Relaxed structures: GaBO3

In GaBO3, every Ga atom was replaced by Al, Sc or In. Each began in the structure of GaBO3, and the atoms and the lattice relaxed within its symmetry.

GaBO3 (R-3c), relaxed in WC (GPAW):
{"group": "R-3c", "cell": {"a": 4.609, "c": 14.261}, "sites": [["B", "6a", 0, 0, 0.25], ["Ga", "6b", 0, 0, 0], ["O", "18e", 0, 0.2994, 0.25]]}

GaBO3 (R-3c), relaxed in AM05 (SIESTA):
{"group": "R-3c", "cell": {"a": 4.611, "c": 14.212}, "sites": [["B", "6a", 0, 0, 0.25], ["Ga", "6b", 0, 0, 0], ["O", "18e", 0, 0.3011, 0.75]]}

AlBO3 (R-3c), relaxed in WC (GPAW):
{"group": "R-3c", "cell": {"a": 4.484, "c": 13.766}, "sites": [["Al", "6b", 0, 0, 0], ["B", "6a", 0, 0, 0.25], ["O", "18e", 0, 0.3082, 0.75]]}

AlBO3 (R-3c), relaxed in AM05 (SIESTA):
{"group": "R-3c", "cell": {"a": 4.488, "c": 13.712}, "sites": [["Al", "6b", 0, 0, 0], ["B", "6a", 0, 0, 0.25], ["O", "18e", 0, 0.3095, 0.25]]}

ScBO3 (R-3c), relaxed in WC (GPAW):
{"group": "R-3c", "cell": {"a": 4.757, "c": 15.207}, "sites": [["B", "6a", 0, 0, 0.25], ["O", "18e", 0, 0.2905, 0.25], ["Sc", "6b", 0, 0, 0]]}

ScBO3 (R-3c), relaxed in AM05 (SIESTA):
{"group": "R-3c", "cell": {"a": 4.764, "c": 15.239}, "sites": [["B", "6a", 0, 0, 0.25], ["O", "18e", 0, 0.2918, 0.75], ["Sc", "6b", 0, 0, 0]]}

InBO3 (R-3c), relaxed in WC (GPAW):
{"group": "R-3c", "cell": {"a": 4.848, "c": 15.44}, "sites": [["B", "6a", 0, 0, 0.25], ["In", "6b", 0, 0, 0], ["O", "18e", 0, 0.2848, 0.75]]}

InBO3 (R-3c), relaxed in AM05 (SIESTA):
{"group": "R-3c", "cell": {"a": 4.883, "c": 15.526}, "sites": [["B", "6a", 0, 0, 0.25], ["In", "6b", 0, 0, 0], ["O", "18e", 0, 0.2845, 0.75]]}

AlBO3 (R-3c), held on the lattice of GaBO3, relaxed in PBEsol (VASP):
{"group": "R-3c", "cell": {"a": 4.59, "c": 14.177}, "sites": [["Al", "6b", 0, 0, 0], ["B", "6a", 0, 0, 0.25], ["O", "18e", 0, 0.3048, 0.75]]}

AlBO3 (R-3c), held on the lattice of GaBO3, relaxed in WC (GPAW):
{"group": "R-3c", "cell": {"a": 4.609, "c": 14.259}, "sites": [["Al", "6b", 0, 0, 0], ["B", "6a", 0, 0, 0.25], ["O", "18e", 0, 0.3035, 0.25]]}

AlBO3 (R-3c), held on the lattice of GaBO3, relaxed in AM05 (SIESTA):
{"group": "R-3c", "cell": {"a": 4.611, "c": 14.212}, "sites": [["Al", "6b", 0, 0, 0], ["B", "6a", 0, 0, 0.25], ["O", "18e", 0, 0.3049, 0.25]]}
